Relaxed structures: Sn2SSe3

The S and Se atoms of Sn2SSe3 were arranged in different patterns on the sites that they share. All patterns used one cell of 12 atoms with 8 of these sites, and the atoms and the lattice relaxed.

Sn2SSe3 (P3m1), relaxed in PBE+D3(BJ) (GPAW):
{"group": "P3m1", "cell": {"a": 3.792, "c": 23.784}, "sites": [["S", "1a", 0, 0, 0.1831], ["S", "1a", 0, 0, 0.938], ["Se", "1a", 0, 0, 0.4315], ["Se", "1a", 0, 0, 0.6865], ["Se", "1c", "2/3", "1/3", 0.0658], ["Se", "1c", "2/3", "1/3", 0.311], ["Se", "1c", "2/3", "1/3", 0.5666], ["Se", "1c", "2/3", "1/3", 0.8214], ["Sn", "1b", "1/3", "2/3", 0.2438], ["Sn", "1b", "1/3", "2/3", 0.4991], ["Sn", "1b", "1/3", "2/3", 0.7541], ["Sn", "1b", "1/3", "2/3", 0.9988]]}

Sn2SSe3 (P3m1), relaxed in PBEsol+D3(BJ) (SIESTA) (doubtful: it relaxed to a cell whose proportions differ from the given one's by over 8%):
{"group": "P3m1", "cell": {"a": 3.793, "c": 22.42}, "sites": [["S", "1a", 0, 0, 0.1772], ["S", "1a", 0, 0, 0.9338], ["Se", "1a", 0, 0, 0.4273], ["Se", "1a", 0, 0, 0.684], ["Se", "1c", "2/3", "1/3", 0.0699], ["Se", "1c", "2/3", "1/3", 0.3135], ["Se", "1c", "2/3", "1/3", 0.571], ["Se", "1c", "2/3", "1/3", 0.8275], ["Sn", "1b", "1/3", "2/3", 0.242], ["Sn", "1b", "1/3", "2/3", 0.4992], ["Sn", "1b", "1/3", "2/3", 0.7559], ["Sn", "1b", "1/3", "2/3", 0.9987]]}

Sn2SSe3 (P-3m1), P-3m1 order with 25% unlike pairs, relaxed in r2SCAN+D3(BJ) (VASP):
{"group": "P-3m1", "cell": {"a": 3.785, "c": 24.602}, "sites": [["S", "2d", "1/3", "2/3", 0.1858], ["Se", "2d", "1/3", "2/3", 0.437], ["Se", "2d", "1/3", "2/3", 0.692], ["Se", "2d", "1/3", "2/3", 0.9365], ["Sn", "2c", 0, 0, 0.1278], ["Sn", "2c", 0, 0, 0.3725]]}

Sn2SSe3 (P-3m1), P-3m1 order with 25% unlike pairs, relaxed in PBEsol+D3(BJ) (SIESTA) (doubtful: it relaxed to a cell whose proportions differ from the given one's by over 8%):
{"group": "P-3m1", "cell": {"a": 3.793, "c": 22.415}, "sites": [["S", "2d", "1/3", "2/3", 0.1938], ["Se", "2d", "1/3", "2/3", 0.4434], ["Se", "2d", "1/3", "2/3", 0.7001], ["Se", "2d", "1/3", "2/3", 0.9426], ["Sn", "2c", 0, 0, 0.1289], ["Sn", "2c", 0, 0, 0.3715]]}

Sn2SSe3 (P-3m1), P-3m1 order with 12% unlike pairs, relaxed in r2SCAN+D3(BJ) (VASP):
{"group": "P-3m1", "cell": {"a": 3.785, "c": 24.598}, "sites": [["S", "2d", "1/3", "2/3", 0.9409], ["Se", "2d", "1/3", "2/3", 0.1814], ["Se", "2d", "1/3", "2/3", 0.437], ["Se", "2d", "1/3", "2/3", 0.6921], ["Sn", "2c", 0, 0, 0.1171], ["Sn", "2c", 0, 0, 0.3724]]}

Sn2SSe3 (P-3m1), P-3m1 order with 12% unlike pairs, relaxed in PBEsol+D3(BJ) (SIESTA) (doubtful: it relaxed to a cell whose proportions differ from the given one's by over 8%):
{"group": "P-3m1", "cell": {"a": 3.793, "c": 22.428}, "sites": [["S", "2d", "1/3", "2/3", 0.9501], ["Se", "2d", "1/3", "2/3", 0.186], ["Se", "2d", "1/3", "2/3", 0.4436], ["Se", "2d", "1/3", "2/3", 0.7001], ["Sn", "2c", 0, 0, 0.1145], ["Sn", "2c", 0, 0, 0.3717]]}
